Relaxed structures: Ga7P3As2Sb2

Shear strain was applied to Ga7P3As2Sb2 between [11-20] and [0001]. The strain is the decrease of the right angle between them, in hundredths of a radian. Indices refer to the conventional cell of the ordered crystal (R3m). Only the atoms relaxed in the strained cells.

Ga7P3As2Sb2 (R3m), relaxed in HSE06:
{"group": "R3m", "cell": {"a": 4.044, "c": 69.49}, "sites": [["As", "3a", 0, 0, 0.6795], ["As", "3a", 0, 0, 0.9658], ["Ga", "3a", 0, 0, 0.0012], ["Ga", "3a", 0, 0, 0.1372], ["Ga", "3a", 0, 0, 0.2874], ["Ga", "3a", 0, 0, 0.4262], ["Ga", "3a", 0, 0, 0.5761], ["Ga", "3a", 0, 0, 0.7149], ["Ga", "3a", 0, 0, 0.8565], ["P", "3a", 0, 0, 0.1033], ["P", "3a", 0, 0, 0.2533], ["P", "3a", 0, 0, 0.392], ["Sb", "3a", 0, 0, 0.538], ["Sb", "3a", 0, 0, 0.8188]]}

Ga7P3As2Sb2 (R3m), relaxed in HISS:
{"group": "R3m", "cell": {"a": 4.014, "c": 69.042}, "sites": [["As", "3a", 0, 0, 0.0342], ["As", "3a", 0, 0, 0.3206], ["Ga", "3a", 0, 0, 0.1435], ["Ga", "3a", 0, 0, 0.2851], ["Ga", "3a", 0, 0, 0.4239], ["Ga", "3a", 0, 0, 0.5738], ["Ga", "3a", 0, 0, 0.7126], ["Ga", "3a", 0, 0, 0.8628], ["Ga", "3a", 0, 0, 0.9989], ["P", "3a", 0, 0, 0.608], ["P", "3a", 0, 0, 0.7467], ["P", "3a", 0, 0, 0.8967], ["Sb", "3a", 0, 0, 0.1812], ["Sb", "3a", 0, 0, 0.462]]}

Ga7P3As2Sb2 (R3m), +1.2% shear strain between [11-20] and [0001], relaxed in r2SCAN:
14
Lattice="-2.0188 -0.0121 -3.4966 -2.0188 -0.0121 3.4966 2.1574 23.1291 1.1655" pbc="T T T"
P -1.996 4.051 -1.166
Ga -1.985 6.421 -1.166
P 0.034 7.157 0
Ga 0.049 9.507 0
P 0.115 17.569 0
Ga 0.126 19.937 0
As -2.013 0.873 1.166
Ga -1.997 3.33 1.166
Sb -1.972 10.534 1.165
Ga -1.934 13.154 1.166
As -1.893 20.733 1.166
Sb 0.082 14.2 2.331
Ga 0.114 16.85 2.331
Ga -2.013 0.069 3.497

Ga7P3As2Sb2 (R3m), +1.2% shear strain between [11-20] and [0001], relaxed in PBEsol:
14
Lattice="-2.0139 -0.0121 -3.4881 -2.0139 -0.0121 3.4881 2.1522 23.0634 1.1627" pbc="T T T"
P -1.992 4.03 -1.163
Ga -1.98 6.393 -1.163
Ga 0.006 0.089 0
P 0.034 7.117 0
Ga 0.049 9.456 0
P 0.115 17.519 0
Ga 0.126 19.884 0
As -2.009 0.876 1.163
Ga -1.992 3.33 1.163
Sb -1.967 10.504 1.163
Ga -1.93 13.113 1.163
As -1.889 20.676 1.163
Sb 0.081 14.174 2.325
Ga 0.115 16.824 2.325

Ga7P3As2Sb2 (R3m), +1.2% shear strain between [11-20] and [0001], relaxed in HSE06:
14
Lattice="-2.0217 -0.0121 -3.5017 -2.0217 -0.0121 3.5017 2.1606 23.1795 1.1672" pbc="T T T"
P -2 4.064 -1.167
Ga -1.987 6.441 -1.167
Ga 0.004 0.081 0
P 0.036 7.178 0
Ga 0.052 9.538 0
P 0.112 17.602 0
Ga 0.125 19.976 0
As -2.018 0.878 1.167
Ga -2 3.342 1.167
Sb -1.971 10.558 1.167
Ga -1.935 13.181 1.167
As -1.897 20.776 1.167
Sb 0.085 14.224 2.334
Ga 0.112 16.871 2.335

Ga7P3As2Sb2 (R3m), +1.2% shear strain between [11-20] and [0001], relaxed in HISS:
14
Lattice="-2.0072 -0.0121 -3.4766 -2.0072 -0.0121 3.4766 2.145 23.0257 1.1589" pbc="T T T"
P -1.985 4.036 -1.159
Ga -1.972 6.396 -1.159
Ga 0.004 0.079 0
P 0.036 7.131 0
Ga 0.051 9.474 0
P 0.109 17.487 0
Ga 0.123 19.844 0
As -2.003 0.87 1.159
Ga -1.986 3.316 1.159
Sb -1.958 10.489 1.159
Ga -1.919 13.094 1.159
As -1.884 20.639 1.159
Sb 0.086 14.131 2.318
Ga 0.109 16.762 2.318

Ga7P3As2Sb2 (R3m), +2.4% shear strain between [11-20] and [0001], relaxed in r2SCAN:
14
Lattice="-2.0188 -0.0242 -3.4966 -2.0188 -0.0242 3.4966 2.2961 23.1413 1.1655" pbc="T T T"
P -1.974 4.039 -1.166
Ga -1.952 6.408 -1.166
Ga -4.026 0.033 0
P 0.068 7.157 0
Ga 0.099 9.507 -0.001
P 0.23 17.57 0
Ga 0.252 19.937 0
As -2.008 0.861 1.166
Ga -1.975 3.318 1.165
Sb -1.924 10.522 1.165
Ga -1.85 13.141 1.166
As -1.767 20.721 1.166
Sb 0.164 14.2 2.331
Ga 0.228 16.85 2.331

Ga7P3As2Sb2 (R3m), +2.4% shear strain between [11-20] and [0001], relaxed in PBEsol:
14
Lattice="-2.0139 -0.0242 -3.4881 -2.0139 -0.0242 3.4881 2.2905 23.0755 1.1627" pbc="T T T"
P -1.969 4.018 -1.163
Ga -1.947 6.381 -1.163
P 0.068 7.117 0
Ga 0.098 9.456 0
P 0.229 17.519 0
Ga 0.251 19.884 0
As -2.004 0.864 1.163
Ga -1.969 3.318 1.163
Sb -1.92 10.492 1.163
Ga -1.846 13.101 1.163
As -1.764 20.664 1.163
Sb 0.163 14.174 2.325
Ga 0.229 16.824 2.326
Ga -2.003 0.065 3.488

Ga7P3As2Sb2 (R3m), +2.4% shear strain between [11-20] and [0001], relaxed in HSE06:
14
Lattice="-2.0217 -0.0243 -3.5017 -2.0217 -0.0243 3.5017 2.2994 23.1916 1.1672" pbc="T T T"
P -1.978 4.052 -1.167
Ga -1.952 6.429 -1.168
P 0.071 7.178 0
Ga 0.103 9.538 -0.001
P 0.224 17.602 0.001
Ga 0.249 19.976 0
As -2.014 0.866 1.167
Ga -1.979 3.33 1.167
Sb -1.921 10.546 1.167
Ga -1.849 13.169 1.167
As -1.773 20.764 1.168
Sb 0.169 14.224 2.334
Ga 0.224 16.871 2.335
Ga -2.013 0.057 3.502

Ga7P3As2Sb2 (R3m), +2.4% shear strain between [11-20] and [0001], relaxed in HISS:
14
Lattice="-2.0072 -0.0241 -3.4766 -2.0072 -0.0241 3.4766 2.2829 23.0377 1.1589" pbc="T T T"
P -1.963 4.024 -1.159
Ga -1.936 6.384 -1.159
P 0.073 7.131 0
Ga 0.102 9.474 0
P 0.219 17.487 0.001
Ga 0.246 19.844 0
As -1.999 0.858 1.159
Ga -1.964 3.304 1.159
Sb -1.909 10.477 1.159
Ga -1.832 13.082 1.158
As -1.761 20.627 1.159
Sb 0.171 14.131 2.317
Ga 0.219 16.762 2.318
Ga -1.999 0.055 3.477

Ga7P3As2Sb2 (R3m), +3.6% shear strain between [11-20] and [0001], relaxed in r2SCAN:
14
Lattice="-2.0188 -0.0364 -3.4966 -2.0188 -0.0364 3.4966 2.4347 23.1534 1.1655" pbc="T T T"
P -1.952 4.027 -1.166
Ga -1.918 6.396 -1.166
Ga -4.02 0.009 0
P 0.102 7.156 0
Ga 0.149 9.506 -0.002
P 0.345 17.57 0.001
Ga 0.377 19.937 0
As -2.002 0.849 1.166
Ga -1.954 3.306 1.165
Sb -1.876 10.51 1.165
Ga -1.766 13.129 1.166
As -1.642 20.709 1.166
Sb 0.246 14.201 2.332
Ga 0.343 16.85 2.331

Ga7P3As2Sb2 (R3m), +3.6% shear strain between [11-20] and [0001], relaxed in PBEsol:
14
Lattice="-2.0139 -0.0363 -3.4881 -2.0139 -0.0363 3.4881 2.4288 23.0875 1.1627" pbc="T T T"
P -1.948 4.006 -1.163
Ga -1.916 6.369 -1.164
Ga -4.01 0.016 0
P 0.099 7.117 -0.001
Ga 0.144 9.456 -0.002
P 0.347 17.519 0.001
Ga 0.379 19.884 0.001
As -1.998 0.852 1.163
Ga -1.948 3.306 1.162
Sb -1.875 10.48 1.161
Ga -1.762 13.088 1.162
As -1.636 20.652 1.164
Sb 0.245 14.174 2.326
Ga 0.347 16.824 2.327

Ga7P3As2Sb2 (R3m), +3.6% shear strain between [11-20] and [0001], relaxed in HSE06:
14
Lattice="-2.0217 -0.0364 -3.5017 -2.0217 -0.0364 3.5017 2.4382 23.2037 1.1672" pbc="T T T"
P -1.956 4.04 -1.167
Ga -1.917 6.417 -1.168
Ga -4.03 0.008 0
P 0.107 7.178 0
Ga 0.154 9.537 -0.001
P 0.336 17.602 0.001
Ga 0.374 19.975 0.001
As -2.009 0.854 1.168
Ga -1.957 3.318 1.167
Sb -1.872 10.534 1.166
Ga -1.762 13.156 1.167
As -1.648 20.752 1.168
Sb 0.254 14.224 2.334
Ga 0.335 16.871 2.335

Ga7P3As2Sb2 (R3m), +3.6% shear strain between [11-20] and [0001], relaxed in HISS:
14
Lattice="-2.0072 -0.0362 -3.4766 -2.0072 -0.0362 3.4766 2.4207 23.0498 1.1589" pbc="T T T"
P -1.941 4.012 -1.159
Ga -1.901 6.373 -1.16
Ga -4.001 0.007 0
P 0.108 7.132 -0.001
Ga 0.153 9.474 0
P 0.33 17.487 0.002
Ga 0.37 19.844 0
As -1.995 0.846 1.159
Ga -1.943 3.292 1.159
Sb -1.859 10.466 1.158
Ga -1.746 13.07 1.158
As -1.638 20.615 1.159
Sb 0.255 14.131 2.317
Ga 0.329 16.762 2.319
